Relaxed structures: MnS

One point defect at a time was put into MnS: S interstitial; O interstitial. The perfect cell has 32 atoms. Its lattice was held, and the atoms relaxed.

A neutral S interstitial in MnS (I-4m2), 32-atom cell, spin-polarized, relaxed in PBE (VASP):
{"group": "I-42m", "cell": {"a": 11.068, "c": 10.759}, "sites": [["Mn", "4d", 0, 0.5, 0.25], ["Mn", "4e", 0, 0, 0.2247], ["Mn", "8f", 0, 0.2261, 0], ["Mn", "8g", 0, 0.2509, 0.5], ["Mn", "8i", 0.2295, 0.2295, 0.7732], ["S", "2a", 0, 0, 0], ["S", "8i", 0.1169, 0.1169, 0.6279], ["S", "8i", 0.1479, 0.1479, 0.1513], ["S", "16j", 0.1155, 0.3713, 0.8845]]}

A neutral O interstitial in MnS (I-4m2), 32-atom cell, spin-polarized, relaxed in PBE (VASP):
{"group": "Fmm2", "cell": {"a": 15.653, "b": 15.653, "c": 10.759}, "sites": [["Mn", "8c", 0, 0.1079, 0.1486], ["Mn", "8c", 0, 0.1324, 0.6307], ["Mn", "8d", 0.1076, 0, 0.3617], ["Mn", "8d", 0.1326, 0, 0.8807], ["Mn", "16e", 0.123, 0.2461, 0.887], ["Mn", "16e", 0.2459, 0.123, 0.6237], ["O", "4a", 0, 0, 0.2549], ["S", "4a", 0, 0, 0.5224], ["S", "4a", 0, 0, 0.9883], ["S", "8b", 0.25, 0.25, 0.0054], ["S", "8c", 0, 0.2366, 0.0186], ["S", "8d", 0.2361, 0, 0.4922], ["S", "16e", 0.1249, 0.1249, 0.7556], ["S", "16e", 0.1331, 0.1331, 0.2553]]}
